EuZnSn (Immm)

This crystal was modelled from EuZnGe (Immm) by replacing Ge by Sn.

How was it computed?
The geometry is from PBEsol (VASP, 500 eV cutoff) under symmetry constraints. Single-point runs followed with r2SCAN+D3(BJ) (VASP). Values from the machine-learned potential MACE-MPA-0 follow a separate relaxation.

Computing times, on virtual CPUs of a shared Intel Xeon server
Method | k-points | One run
PBEsol (VASP) | 9×9×9 | 8 min on 16 CPUs
r2SCAN+D3(BJ) (VASP) | 9×9×9 | 26 min on 16 CPUs
MACE-MPA-0 | n/a | under 1 s on 1 CPU
One run is the wall time to compute the 6-atom cell from scratch, at fixed geometry with those k-points, plus any analysis of its bands, orbitals and charges, which differs between methods.

A machine-learned potential finds that this structure, once disturbed, distorts and gains at least 26 meV per atom. PBEsol: Without U the 4f levels lie too near the Fermi level. r2SCAN+D3(BJ): Without U the 4f levels lie too near the Fermi level. The density of states is a broadened average over interpolated bands, and can be 20% or more from the value at the Fermi level itself. The spins were started parallel, and another order may lie lower.

What does the calculation predict?
Property | PBEsol | MACE-MPA-0 | r2SCAN+D3(BJ)
Formation energy (eV/atom) | −0.554 | −0.500 | n/a
Spin moment per atom (μB) | 2.35 | n/a | 2.38
Volume per atom (Å³) | 23.76 | 25.88 | n/a
Density of states at E_F (states/eV per atom) | 1.42 | n/a | 0.92

It has no band gap in PBEsol, and the states at the Fermi level are mainly Eu f.

What has been measured?
A sample of this composition has been made, with a cell that fits Pnma (Pöttgen, 1996).

What is known of its stability?
At 0 K, MACE-MPA-0 finds it unstable, with imaginary vibration at the zone centre (down to 29i cm⁻¹).

Where are the atoms?
The crystal is orthorhombic (Immm). Its primitive cell in fractional coordinates:
a, b, c = 6.025, 6.025, 6.025 Å; α, β, γ = 134.94°, 94.53°, 102.39°
Zn 0.3449 0 0.3449
Zn 0.6551 0 0.6551
Sn 0.8238 0.5 0.3238
Sn 0.1762 0.5 0.6762
Eu 0.7484 0.7484 0
Eu 0.2516 0.2516 0